Computed properties of MnCoAgGe (F-43m)

The starting structure is that of MnPd2Ge (Fm-3m), with Pd replaced by equal parts of Co and Ag in one ordered arrangement.

We optimised the atoms and lattice with plane-wave PBEsol in Quantum ESPRESSO, keeping the symmetry. We then ran SCAN (VASP) and all-electron LDA (FLEUR) on the result. For comparison we relaxed it with the machine-learned potential PET-OMat-S.

Computing times, on virtual CPUs of a shared server
Method | k-points | One run
PBEsol (Quantum ESPRESSO) | 11×11×11 | 2.7 min on 2 CPUs
LDA (FLEUR) | 11×11×11 | not given
SCAN (VASP) | 11×11×11 | not given
PET-OMat-S | n/a | under 1 s on 1 CPU
One run is the wall time to compute the 4-atom cell from scratch, at fixed geometry with those k-points, plus any analysis of its bands, orbitals and charges, which differs between methods.

A machine-learned potential finds that this structure, once disturbed, distorts and gains at least 103 meV per atom. The density of states is a broadened average over interpolated bands, and can be 20% or more from the value at the Fermi level itself. The formation energy's elemental references include antiferromagnetic fcc Mn. The Fermi velocity is from interpolated bands, which at times puts it 10 to 20% too low. Bulk MnCoAgGe was computed with parallel spins. At its relaxed geometry under PBEsol, one antiparallel start ends within 15 meV per magnetic atom, so the true order is left open.

The crystal is cubic (F-43m). Its primitive cell in fractional coordinates:
a, b, c = 4.242, 4.242, 4.242 Å; α, β, γ = 60°, 60°, 60°
Mn 0.5 0.5 0.5
Co 0.25 0.25 0.25
Ge 0 0 0
Ag 0.75 0.75 0.75

Property | Method and value
Formation energy (eV/atom) | PBEsol gives 0.218, PET-OMat-S gives 0.193
Spin moment per atom (μB) | PBEsol gives 1.04, SCAN gives 1.46, LDA gives 0.95
Volume per atom (Å³) | PBEsol gives 13.49, PET-OMat-S gives 14.24
Density of states at E_F (states/eV per atom) | PBEsol gives 0.82, SCAN gives 0.40, LDA gives 0.82
Mean Fermi velocity (10⁵ m/s) | PBEsol gives 3.5, SCAN gives 5.4, LDA gives 3.3

It has no band gap in PBEsol, and the states at the Fermi level are mainly Co d and Mn d.

At 0 K, PET-OMat-S finds it unstable against strain. In PBEsol it is unstable against its elements.